Relaxed structures: Sn2Sb2SeTe4

In Sn2Sb2SeTe4, every Sb atom was replaced by Sc or Bi. Each began in the structure of Sn2Sb2SeTe4, and the atoms and the lattice relaxed within its symmetry.

Sn2Sb2SeTe4 (Cm), relaxed in PBE (VASP):
{"group": "Cm", "cell": {"a": 13.915, "b": 6.21, "c": 9.867, "beta": 134.66}, "sites": [["Sb", "2a", 0.2038, 0.5, 0.5909], ["Sb", "2a", 0.3234, 0, 0.418], ["Se", "2a", 0.0787, 0.5, 0.7769], ["Sn", "2a", 0.1041, 0, 0.822], ["Sn", "2a", 0.4854, 0, 0.9654], ["Te", "2a", 0, 0, 0.0102], ["Te", "2a", 0.1923, 0, 0.5883], ["Te", "2a", 0.303, 0.5, 0.4117], ["Te", "2a", 0.4094, 0, 0.2167]]}

Sn2Sc2SeTe4 (Cm), relaxed in PBE (VASP):
{"group": "Cm", "cell": {"a": 13.328, "b": 6.065, "c": 9.575, "beta": 133.4}, "sites": [["Sc", "2a", 0.0937, 0, 0.3994], ["Sc", "2a", 0.4066, 0.5, 0.5874], ["Se", "2a", 0.3299, 0.5, 0.248], ["Sn", "2a", 0.0043, 0.5, 0.0116], ["Sn", "2a", 0.2887, 0, 0.1896], ["Te", "2a", 0.116, 0.5, 0.4127], ["Te", "2a", 0.1887, 0, 0.7758], ["Te", "2a", 0.3836, 0, 0.5842], ["Te", "2a", 0.4885, 0.5, 0.9914]]}

Sn2Bi2SeTe4 (Cm), relaxed in PBE (VASP):
{"group": "Cm", "cell": {"a": 14.191, "b": 6.291, "c": 9.965, "beta": 134.31}, "sites": [["Bi", "2a", 0.1817, 0.5, 0.581], ["Bi", "2a", 0.3142, 0, 0.4065], ["Se", "2a", 0.0816, 0.5, 0.776], ["Sn", "2a", 0.093, 0, 0.8098], ["Sn", "2a", 0.4956, 0, 0.9787], ["Te", "2a", 0.0096, 0, 0.0156], ["Te", "2a", 0.2102, 0, 0.6089], ["Te", "2a", 0.3056, 0.5, 0.4203], ["Te", "2a", 0.4084, 0, 0.2031]]}
